Orthorhombic Ag11CuSn4 from first principles

The starting structure is that of Ag3Sn (Pmmn), with 1/12 of the Ag replaced by Cu in one ordered arrangement.

VASP relaxed the cell in PBE, with PBE PAW potentials (Cu, Ag, Sn_d), a 500 eV cutoff, Gaussian smearing of 0.1 eV. A copy was also relaxed with the machine-learned potential PET-OMat-S.

Computing times, on virtual CPUs of a shared server
Method | k-points | One run
PBE (VASP) | 7×4×4 | 3.4 min on 6 CPUs
PET-OMat-S | n/a | under 1 s on 1 CPU
One run is the wall time to compute the 16-atom cell from scratch, at fixed geometry with those k-points, plus any analysis of its bands, orbitals and charges, which differs between methods.

The density of states is a broadened average over interpolated bands, and can be 20% or more from the value at the Fermi level itself. The k-mesh alone can make changes of about 3% in the density of states, so its trend here is hardly resolved.

data_Ag11CuSn4
_symmetry_space_group_name_H-M 'Amm2'
_symmetry_Int_Tables_number 38
_cell_length_a 4.799
_cell_length_b 12.034
_cell_length_c 10.555
_cell_angle_alpha 90
_cell_angle_beta 90
_cell_angle_gamma 90
loop_
_atom_site_label
_atom_site_fract_x
_atom_site_fract_y
_atom_site_fract_z
Cu1 0 0 0.0871
Ag1 0.5 0.2485 0.4106
Ag2 0 0.3764 0.3332
Ag3 0.5 0.1211 0.1675
Ag4 0 0 0.5888
Ag5 0 0.1223 0.3268
Ag6 0.5 0.3732 0.1697
Sn1 0 0.2448 0.0817
Sn2 0.5 0 0.924
Sn3 0.5 0 0.4212

At 0 K, PET-OMat-S finds no imaginary vibration in a supercell of 32 atoms.

Formation energy (eV/atom): PBE gives −0.005, PET-OMat-S gives −0.005
Volume per atom (Å³): PBE gives 19.05, PET-OMat-S gives 19.08
Bulk modulus (GPa): PET-OMat-S gives 73
Density of states within 0.4 eV of E_F (states/eV per atom): PBE gives 0.27

It has no band gap in PBE.